Crystal record: Co2NiIn (I4/mmm)

This crystal was built from Co2NiAl (I4/mmm) by replacing Al by In.

We optimised the atoms and lattice with plane-wave PBE in Quantum ESPRESSO, keeping the symmetry. We then ran rSCAN (VASP) on the result. For comparison we relaxed it with the machine-learned potential SevenNet-0 and PBEsol (VASP).

Computing times, on virtual CPUs of a shared server
Method | k-points | One run
PBE (Quantum ESPRESSO) | 15×15×15 | 2.5 min on 16 CPUs
PBEsol (VASP) | 15×15×15 | not given
rSCAN (VASP) | 15×15×15 | not given
SevenNet-0 | n/a | under 1 s on 1 CPU
One run is the wall time to compute the 4-atom cell from scratch, at fixed geometry with those k-points, plus any analysis of its bands, orbitals and charges, which differs between methods.

The density of states is a broadened average over interpolated bands, and can be 20% or more from the value at the Fermi level itself. The Fermi velocity is from interpolated bands, which at times puts it 10 to 20% too low. Bulk Co2NiIn was computed with parallel spins. At its relaxed geometry under PBE, the lower of two antiparallel starts ends about 35 meV per magnetic atom higher, and no other order was tried.

data_Co2NiIn
_symmetry_space_group_name_H-M 'I4/mmm'
_symmetry_Int_Tables_number 139
_cell_length_a 3.698
_cell_length_b 3.698
_cell_length_c 7.696
_cell_angle_alpha 90
_cell_angle_beta 90
_cell_angle_gamma 90
loop_
_atom_site_label
_atom_site_fract_x
_atom_site_fract_y
_atom_site_fract_z
In1 0 0 0
Co1 0 0.5 0.25
Ni1 0 0 0.5

Formation energy (eV/atom): PBE gives 0.166, SevenNet-0 gives 0.127, PBEsol gives 0.130
Spin moment per atom (μB): PBE gives 0.83, rSCAN gives 0.97, PBEsol gives 0.76
Volume per atom (Å³): PBE gives 13.16, SevenNet-0 gives 13.25, PBEsol gives 12.52
Bulk modulus (GPa): SevenNet-0 gives 149
Density of states at E_F (states/eV per atom): PBE gives 1.35, rSCAN gives 0.77, PBEsol gives 1.32
Mean Fermi velocity (10⁵ m/s): PBE gives 2.2, rSCAN gives 3.5, PBEsol gives 2.2

It has no band gap in PBE, and the states at the Fermi level are mainly Co d.

At 0 K, SevenNet-0 finds no imaginary vibration in a supercell of 32 atoms. In PBE it is unstable against its elements.